HfTaRu4N6 (P3m1)

HfTaRu4N6 was derived from HfTaNb4N6 (P3m1; itself made from NbN by substitution) by replacing Nb by V, then replacing V by Ru.

Method
r2SCAN: meta-GGA DFT (our DFT code), gave the structure
LDA: plane-wave DFT (our DFT code), relaxed for itself
PET-OMat-S: machine-learned potential, relaxed for itself
PBEsol: plane-wave DFT (VASP), at the r2SCAN geometry

Computing times, on virtual CPUs of a shared Intel Xeon (Granite Rapids) server
Method | k-points | One run
r2SCAN (our DFT code) | 12×12×2 | 1.7 min on 2 CPUs
r2SCAN (VASP) | 12×12×2 | not given
LDA (our DFT code) | 12×12×2 | 1.8 min on 1 CPU
PBEsol (VASP) | 12×12×2 | not given
r2SCAN+SOC (our DFT code) | 12×12×2 | 20 min on 1 CPU
PET-OMat-S | n/a | under 1 s on 1 CPU
One run is the wall time to compute the 12-atom cell from scratch, at fixed geometry with those k-points, plus any analysis of its bands, orbitals and charges, which differs between methods.

A machine-learned potential finds that this structure, once disturbed, distorts and gains at least 188 meV per atom. The density of states is a broadened average over interpolated bands, and can be 20% or more from the value at the Fermi level itself.

Structure
The crystal is trigonal (P3m1). Its primitive cell in POSCAR format:
HfTaRu4N6
1.0
1.6162 0 2.7994
-3.2324 0 0
0 -13.6869 0
N Ru Hf Ta
6 4 1 1
Direct
0 0 0.9979
0.3333 0.6667 0.161
0.6667 0.3333 0.34
0 0 0.4962
0.3333 0.6667 0.6702
0.6667 0.3333 0.8409
0.3333 0.6667 0.4246
0.6667 0.3333 0.5908
0 0 0.7357
0.3333 0.6667 0.9123
0 0 0.2674
0.6667 0.3333 0.063

Properties
Method | Formation energy (eV/atom) | Volume per atom (Å³) | Density of states within 0.4 eV of E_F (states/eV per atom)
r2SCAN | −0.094 | 10.32 | 0.52
LDA | −0.291 | 9.79 | 0.52
PET-OMat-S | −0.042 | 10.45 | n/a
PBEsol | n/a | n/a | 0.57

It has no band gap in r2SCAN, and the states at the Fermi level are mainly Ru d. In VASP, r2SCAN gives a formation energy of −0.138 eV/atom.

Stability
At 0 K, PET-OMat-S finds it unstable, with imaginary vibration at the zone centre (down to 235i cm⁻¹).